Relaxed structures: Hf2Zr2S7Se

One point defect at a time was put into Hf2Zr2S7Se: S vacancy (site 6 of 7); Hf interstitial. The perfect cell has 48 atoms. Its lattice was held, and the atoms relaxed.

Hf2Zr2S7Se (P3m1), relaxed in r2SCAN+D3(BJ):
{"group": "P3m1", "cell": {"a": 3.665, "c": 23.609}, "sites": [["Hf", "1a", 0, 0, 0.2515], ["Hf", "1a", 0, 0, 0.4995], ["S", "1b", "1/3", "2/3", 0.1914], ["S", "1b", "1/3", "2/3", 0.4393], ["S", "1b", "1/3", "2/3", 0.686], ["S", "1c", "2/3", "1/3", 0.0651], ["S", "1c", "2/3", "1/3", 0.3116], ["S", "1c", "2/3", "1/3", 0.5596], ["S", "1c", "2/3", "1/3", 0.8083], ["Se", "1b", "1/3", "2/3", 0.9355], ["Zr", "1a", 0, 0, 0.005], ["Zr", "1a", 0, 0, 0.7471]]}

Hf2Zr2S7Se (P3m1), relaxed in rVV10:
{"group": "P3m1", "cell": {"a": 3.701, "c": 23.536}, "sites": [["Hf", "1b", "1/3", "2/3", 0.5008], ["Hf", "1b", "1/3", "2/3", 0.7481], ["S", "1a", 0, 0, 0.1911], ["S", "1a", 0, 0, 0.4396], ["S", "1a", 0, 0, 0.687], ["S", "1a", 0, 0, 0.9337], ["S", "1c", "2/3", "1/3", 0.3152], ["S", "1c", "2/3", "1/3", 0.5619], ["S", "1c", "2/3", "1/3", 0.8093], ["Se", "1c", "2/3", "1/3", 0.0656], ["Zr", "1b", "1/3", "2/3", 0.2532], ["Zr", "1b", "1/3", "2/3", 0.9945]]}

Hf2Zr2S7Se (P3m1), relaxed in r2SCAN+rVV10:
{"group": "P3m1", "cell": {"a": 3.667, "c": 23.644}, "sites": [["Hf", "1a", 0, 0, 0.2518], ["Hf", "1a", 0, 0, 0.4993], ["S", "1b", "1/3", "2/3", 0.0651], ["S", "1b", "1/3", "2/3", 0.3118], ["S", "1b", "1/3", "2/3", 0.5593], ["S", "1b", "1/3", "2/3", 0.8083], ["S", "1c", "2/3", "1/3", 0.1916], ["S", "1c", "2/3", "1/3", 0.4391], ["S", "1c", "2/3", "1/3", 0.686], ["Se", "1c", "2/3", "1/3", 0.9356], ["Zr", "1a", 0, 0, 0.005], ["Zr", "1a", 0, 0, 0.7471]]}

A neutral S vacancy (site 6 of 7) in Hf2Zr2S7Se (P3m1), 48-atom cell, spin-polarized, relaxed in r2SCAN+D3(BJ):
{"group": "P3m1", "cell": {"a": 7.33, "c": 23.609}, "sites": [["Hf", "1c", "2/3", "1/3", 0.5005], ["Hf", "1c", "2/3", "1/3", 0.7496], ["Hf", "3d", "1/6", "1/3", 0.5006], ["Hf", "3d", 0.1668, 0.3335, 0.7484], ["S", "1a", 0, 0, 0.1913], ["S", "1a", 0, 0, 0.4405], ["S", "1a", 0, 0, 0.6883], ["S", "1b", "1/3", "2/3", 0.3137], ["S", "1b", "1/3", "2/3", 0.5608], ["S", "1b", "1/3", "2/3", 0.8085], ["S", "3d", 0.0001, 0.5, 0.4405], ["S", "3d", 0.0031, 0.5016, 0.9343], ["S", "3d", 0.3317, 0.1658, 0.8092], ["S", "3d", 0.3334, 0.1667, 0.5608], ["S", "3d", 0.3334, 0.1667, 0.3137], ["S", "3d", 0.5, 0, 0.1913], ["S", "3d", 0.5007, 0.0014, 0.6888], ["Se", "1b", "1/3", "2/3", 0.0661], ["Se", "3d", 0.3317, 0.1658, 0.0636], ["Zr", "1c", "2/3", "1/3", 0.2525], ["Zr", "1c", "2/3", "1/3", 0.9945], ["Zr", "3d", 0.1666, 0.3332, 0.2526], ["Zr", "3d", 0.1704, 0.3408, 0.9963]]}

A neutral S vacancy (site 6 of 7) in Hf2Zr2S7Se (P3m1), 48-atom cell, spin-polarized, relaxed in rVV10:
{"group": "P3m1", "cell": {"a": 7.402, "c": 23.536}, "sites": [["Hf", "1c", "2/3", "1/3", 0.5007], ["Hf", "1c", "2/3", "1/3", 0.7498], ["Hf", "3d", 0.1667, 0.3333, 0.5007], ["Hf", "3d", 0.1668, 0.3336, 0.7482], ["S", "1a", 0, 0, 0.1905], ["S", "1a", 0, 0, 0.4396], ["S", "1a", 0, 0, 0.6871], ["S", "1b", "1/3", "2/3", 0.3148], ["S", "1b", "1/3", "2/3", 0.562], ["S", "1b", "1/3", "2/3", 0.8094], ["S", "3d", 0.0001, 0.5, 0.4396], ["S", "3d", 0.0032, 0.5016, 0.933], ["S", "3d", 0.3313, 0.1657, 0.8101], ["S", "3d", 0.3334, 0.1667, 0.5619], ["S", "3d", 0.3335, 0.1667, 0.3148], ["S", "3d", 0.5, 0.0001, 0.1905], ["S", "3d", 0.5009, 0.0017, 0.6877], ["Se", "1b", "1/3", "2/3", 0.0674], ["Se", "3d", 0.331, 0.1655, 0.0644], ["Zr", "1c", "2/3", "1/3", 0.2526], ["Zr", "1c", "2/3", "1/3", 0.9938], ["Zr", "3d", 0.1666, 0.3331, 0.2529], ["Zr", "3d", 0.1711, 0.3422, 0.9958]]}

A neutral S vacancy (site 6 of 7) in Hf2Zr2S7Se (P3m1), 48-atom cell, spin-polarized, relaxed in r2SCAN+rVV10:
{"group": "P3m1", "cell": {"a": 7.335, "c": 23.644}, "sites": [["Hf", "1c", "2/3", "1/3", 0.5007], ["Hf", "1c", "2/3", "1/3", 0.7494], ["Hf", "3d", "1/6", "1/3", 0.5007], ["Hf", "3d", 0.1668, 0.3335, 0.7482], ["S", "1a", 0, 0, 0.1915], ["S", "1a", 0, 0, 0.4407], ["S", "1a", 0, 0, 0.6882], ["S", "1b", "1/3", "2/3", 0.3138], ["S", "1b", "1/3", "2/3", 0.5609], ["S", "1b", "1/3", "2/3", 0.8083], ["S", "3d", 0, 0.5, 0.4407], ["S", "3d", 0.0031, 0.5016, 0.9342], ["S", "3d", 0.3318, 0.1659, 0.8089], ["S", "3d", 0.3334, 0.1667, 0.5609], ["S", "3d", 0.3334, 0.1667, 0.3139], ["S", "3d", 0.5, 0, 0.1914], ["S", "3d", 0.5007, 0.0013, 0.6886], ["Se", "1b", "1/3", "2/3", 0.066], ["Se", "3d", 0.3317, 0.1659, 0.0635], ["Zr", "1c", "2/3", "1/3", 0.2526], ["Zr", "1c", "2/3", "1/3", 0.9944], ["Zr", "3d", 0.1666, 0.3332, 0.2527], ["Zr", "3d", 0.1705, 0.341, 0.9963]]}

A neutral Hf interstitial in Hf2Zr2S7Se (P3m1), 48-atom cell, spin-polarized, relaxed in r2SCAN+D3(BJ):
{"group": "P3m1", "cell": {"a": 7.33, "c": 23.609}, "sites": [["Hf", "1c", "2/3", "1/3", 0.1291], ["Hf", "1c", "2/3", "1/3", 0.5013], ["Hf", "1c", "2/3", "1/3", 0.7477], ["Hf", "3d", "1/6", "1/3", 0.5015], ["Hf", "3d", 0.1667, 0.3333, 0.7476], ["S", "1a", 0, 0, 0.1919], ["S", "1a", 0, 0, 0.4415], ["S", "1a", 0, 0, 0.6875], ["S", "1a", 0, 0, 0.9342], ["S", "1b", "1/3", "2/3", 0.3133], ["S", "1b", "1/3", "2/3", 0.5616], ["S", "1b", "1/3", "2/3", 0.8077], ["S", "3d", 0.0003, 0.5002, 0.4413], ["S", "3d", 0.3291, 0.1645, 0.3178], ["S", "3d", 0.3332, 0.1666, 0.8078], ["S", "3d", 0.3337, 0.1668, 0.5615], ["S", "3d", 0.5001, 0.0002, 0.6876], ["S", "3d", 0.5009, 0.0018, 0.1906], ["S", "3d", 0.5013, 0.0026, 0.9317], ["Se", "1b", "1/3", "2/3", 0.0629], ["Se", "3d", 0.3228, 0.1614, 0.0648], ["Zr", "1c", "2/3", "1/3", 0.2586], ["Zr", "1c", "2/3", "1/3", 0.9948], ["Zr", "3d", 0.1628, 0.3256, 0.2556], ["Zr", "3d", 0.1708, 0.3416, 0.9912]]}

A neutral Hf interstitial in Hf2Zr2S7Se (P3m1), 48-atom cell, spin-polarized, relaxed in rVV10:
{"group": "P3m1", "cell": {"a": 7.402, "c": 23.536}, "sites": [["Hf", "1c", "2/3", "1/3", 0.1293], ["Hf", "1c", "2/3", "1/3", 0.5019], ["Hf", "1c", "2/3", "1/3", 0.7469], ["Hf", "3d", 0.1667, 0.3333, 0.7468], ["Hf", "3d", 0.1667, 0.3334, 0.5021], ["S", "1a", 0, 0, 0.1924], ["S", "1a", 0, 0, 0.4412], ["S", "1a", 0, 0, 0.6858], ["S", "1a", 0, 0, 0.9317], ["S", "1b", "1/3", "2/3", 0.3157], ["S", "1b", "1/3", "2/3", 0.5632], ["S", "1b", "1/3", "2/3", 0.8078], ["S", "3d", 0.0004, 0.5002, 0.4409], ["S", "3d", 0.329, 0.1645, 0.3204], ["S", "3d", 0.3331, 0.1666, 0.808], ["S", "3d", 0.3337, 0.1669, 0.5631], ["S", "3d", 0.5001, 0.0002, 0.6858], ["S", "3d", 0.5007, 0.0014, 0.1914], ["S", "3d", 0.5015, 0.003, 0.9291], ["Se", "1b", "1/3", "2/3", 0.0629], ["Se", "3d", 0.3212, 0.1606, 0.0645], ["Zr", "1c", "2/3", "1/3", 0.261], ["Zr", "1c", "2/3", "1/3", 0.9931], ["Zr", "3d", 0.1627, 0.3255, 0.2571], ["Zr", "3d", 0.1711, 0.3422, 0.9892]]}

A neutral Hf interstitial in Hf2Zr2S7Se (P3m1), 48-atom cell, spin-polarized, relaxed in r2SCAN+rVV10:
{"group": "P3m1", "cell": {"a": 7.335, "c": 23.644}, "sites": [["Hf", "1c", "2/3", "1/3", 0.1291], ["Hf", "1c", "2/3", "1/3", 0.5014], ["Hf", "1c", "2/3", "1/3", 0.7475], ["Hf", "3d", 0.1667, 0.3333, 0.5016], ["Hf", "3d", 0.1667, 0.3333, 0.7474], ["S", "1a", 0, 0, 0.1919], ["S", "1a", 0, 0, 0.4417], ["S", "1a", 0, 0, 0.6874], ["S", "1a", 0, 0, 0.9342], ["S", "1b", "1/3", "2/3", 0.3134], ["S", "1b", "1/3", "2/3", 0.5617], ["S", "1b", "1/3", "2/3", 0.8075], ["S", "3d", 0.0003, 0.5002, 0.4414], ["S", "3d", 0.3291, 0.1646, 0.3179], ["S", "3d", 0.3332, 0.1666, 0.8076], ["S", "3d", 0.3337, 0.1668, 0.5616], ["S", "3d", 0.5001, 0.0002, 0.6874], ["S", "3d", 0.501, 0.002, 0.1907], ["S", "3d", 0.5013, 0.0026, 0.9316], ["Se", "1b", "1/3", "2/3", 0.0629], ["Se", "3d", 0.323, 0.1615, 0.0647], ["Zr", "1c", "2/3", "1/3", 0.2587], ["Zr", "1c", "2/3", "1/3", 0.9947], ["Zr", "3d", 0.1628, 0.3256, 0.2556], ["Zr", "3d", 0.1708, 0.3416, 0.9912]]}
